Computed properties of LiMo3Te6 (P-3m1)

This crystal was built from LiMo3Se6 (P-3m1; itself made from LiTi3Se6 by substitution) by replacing Se by Te.

Structure relaxed by PBE+D3(BJ) in the program VASP.

Computing times, on virtual CPUs of a shared server
Method | k-points | One run
PBE+D3(BJ) (VASP) | 10×10×2 | 6.1 min on 1 CPU
One run is the wall time to compute the 10-atom cell from scratch, at fixed geometry with those k-points, plus any analysis of its bands, orbitals and charges, which differs between methods.

A machine-learned potential finds that this structure, once disturbed, distorts and gains at least 152 meV per atom. The density of states is a broadened average over interpolated bands, and can be 20% or more from the value at the Fermi level itself.

data_LiMo3Te6
_symmetry_space_group_name_H-M 'P-3m1'
_symmetry_Int_Tables_number 164
_cell_length_a 3.489
_cell_length_b 3.489
_cell_length_c 21.593
_cell_angle_alpha 90
_cell_angle_beta 90
_cell_angle_gamma 120
loop_
_atom_site_label
_atom_site_fract_x
_atom_site_fract_y
_atom_site_fract_z
Li1 0 0 0.5
Te1 0.3333 0.6667 0.4084
Te2 0.6667 0.3333 0.2362
Te3 0.3333 0.6667 0.0855
Mo1 0 0 0
Mo2 0 0 0.3213

Method | Formation energy (eV/atom) | Volume per atom (Å³) | Density of states at E_F (states/eV per atom)
PBE+D3(BJ) | −0.156 | 22.77 | 0.54

It has no band gap in PBE+D3(BJ), and the states at the Fermi level are mainly Mo d.